La2CuAl (P4/mmm)

The starting structure is that of MnZn (Pm-3m), with Mn replaced by La and Zn replaced by equal parts of Cu and Al in one ordered arrangement.

Method
We optimised the atoms and lattice with plane-wave PBE in VASP, keeping the symmetry. We then ran r2SCAN (VASP) on the result. For comparison we relaxed it with the machine-learned potential PET-OMAD-S.

Computing times, on virtual CPUs of a shared server
Method | k-points | One run
PBE (VASP) | 10×10×5 | 4 min on 1 CPU
r2SCAN (VASP) | 10×10×5 | 11 min on 4 CPUs
PET-OMAD-S | n/a | under 1 s on 1 CPU
One run is the wall time to compute the 4-atom cell from scratch, at fixed geometry with those k-points, plus any analysis of its bands, orbitals and charges, which differs between methods.

A machine-learned potential finds that this structure, once disturbed, distorts and gains at least 12 meV per atom. The density of states is a broadened average over interpolated bands, and can be 20% or more from the value at the Fermi level itself. The Fermi velocity is from interpolated bands, which at times puts it 10 to 20% too low.

Structure
{"space_group": "P4/mmm (No. 123)", "abc_angstrom": [3.668, 3.668, 7.731], "angles": [90, 90, 90], "sites": [["Al", "1d", 0.5, 0.5, 0.5], ["Cu", "1c", 0.5, 0.5, 0], ["La", "2g", 0, 0, 0.2412]]}

Stability
At 0 K, PBE finds no imaginary vibration at the zone centre, though PET-OMAD-S finds it unstable, with imaginary vibration in a supercell of 64 atoms (down to 49i cm⁻¹).

Properties
Property | PBE | PET-OMAD-S | r2SCAN
Formation energy (eV/atom) | −0.249 | −0.314 | n/a
Volume per atom (Å³) | 26.00 | 24.05 | n/a
Bulk modulus (GPa) | n/a | 57 | n/a
Density of states at E_F (states/eV per atom) | 0.87 | n/a | 0.78
Highest phonon at Γ (cm⁻¹) | 213 | 228 | n/a
Mean Fermi velocity (10⁵ m/s) | 3.2 | n/a | 3.5

It has no band gap in PBE.